Relaxed structures: AgIn2

In AgIn2, one In atom in 16 was replaced by Y, Er or Lu. All runs used one cell of 24 atoms, in which the atoms and the lattice relaxed.

AgIn2 (I4/mcm), relaxed in r2SCAN+SOC:
{"group": "I4/mcm", "cell": {"a": 6.822, "c": 5.782}, "sites": [["Ag", "4a", 0, 0, 0.25], ["In", "8h", 0.1564, 0.3436, 0.5]]}

Y substituting for In in AgIn2 (I4/mcm), 1 in 16, relaxed in r2SCAN:
{"group": "Imm2", "cell": {"a": 9.84, "b": 11.455, "c": 9.575}, "sites": [["Ag", "8e", 0.2405, 0.1269, 0.7383], ["Ag", "8e", 0.2477, 0.1254, 0.254], ["In", "2a", 0, 0, 0.3245], ["In", "2a", 0, 0, 0.6364], ["In", "2b", 0, 0.5, 0.7002], ["In", "4c", 0.1533, 0, 0.9933], ["In", "4c", 0.1545, 0.5, 0.0041], ["In", "4d", 0, 0.2445, 0.85], ["In", "4d", 0, 0.2533, 0.1625], ["In", "8e", 0.1547, 0.261, 0.4964], ["Y", "2b", 0, 0.5, 0.3644]]}

Y substituting for In in AgIn2 (I4/mcm), 1 in 16, relaxed in PBEsol:
{"group": "Imm2", "cell": {"a": 9.733, "b": 11.299, "c": 9.522}, "sites": [["Ag", "8e", 0.2413, 0.1271, 0.7405], ["Ag", "8e", 0.248, 0.1251, 0.2546], ["In", "2a", 0, 0, 0.3321], ["In", "2a", 0, 0, 0.6426], ["In", "2b", 0, 0.5, 0.6866], ["In", "4c", 0.1538, 0, 0.9953], ["In", "4c", 0.1547, 0.5, 0.0035], ["In", "4d", 0, 0.2474, 0.8483], ["In", "4d", 0, 0.2516, 0.1596], ["In", "8e", 0.1546, 0.2602, 0.4973], ["Y", "2b", 0, 0.5, 0.3558]]}

Lu substituting for In in AgIn2 (I4/mcm), 1 in 16, relaxed in r2SCAN:
{"group": "Imm2", "cell": {"a": 9.812, "b": 11.399, "c": 9.594}, "sites": [["Ag", "8e", 0.242, 0.1269, 0.7403], ["Ag", "8e", 0.2479, 0.1251, 0.2572], ["In", "2a", 0, 0, 0.334], ["In", "2a", 0, 0, 0.6439], ["In", "2b", 0, 0.5, 0.6776], ["In", "4c", 0.1538, 0.5, 0.0035], ["In", "4c", 0.1538, 0, 0.9959], ["In", "4d", 0, 0.2484, 0.8481], ["In", "4d", 0, 0.2509, 0.16], ["In", "8e", 0.1542, 0.2639, 0.498], ["Lu", "2b", 0, 0.5, 0.3474]]}

Lu substituting for In in AgIn2 (I4/mcm), 1 in 16, relaxed in PBEsol:
{"group": "Imm2", "cell": {"a": 9.705, "b": 11.26, "c": 9.538}, "sites": [["Ag", "8e", 0.2434, 0.1266, 0.7425], ["Ag", "8e", 0.2483, 0.125, 0.2554], ["In", "2a", 0, 0, 0.3377], ["In", "2a", 0, 0, 0.6474], ["In", "2b", 0, 0.5, 0.673], ["In", "4c", 0.1542, 0, 0.997], ["In", "4c", 0.1545, 0.5, 0.0028], ["In", "4d", 0, 0.2495, 0.8472], ["In", "4d", 0, 0.2507, 0.1586], ["In", "8e", 0.1543, 0.2605, 0.4981], ["Lu", "2b", 0, 0.5, 0.3469]]}

Lu substituting for In in AgIn2 (I4/mcm), 1 in 16, relaxed in r2SCAN+SOC:
{"group": "Imm2", "cell": {"a": 9.822, "b": 11.402, "c": 9.56}, "sites": [["Ag", "8e", 0.2422, 0.1269, 0.7402], ["Ag", "8e", 0.2478, 0.1251, 0.2571], ["In", "2a", 0, 0, 0.3338], ["In", "2a", 0, 0, 0.6442], ["In", "2b", 0, 0.5, 0.679], ["In", "4c", 0.1533, 0.5, 0.0035], ["In", "4c", 0.1539, 0, 0.9956], ["In", "4d", 0, 0.2479, 0.8475], ["In", "4d", 0, 0.2509, 0.1603], ["In", "8e", 0.1536, 0.264, 0.498], ["Lu", "2b", 0, 0.5, 0.3477]]}
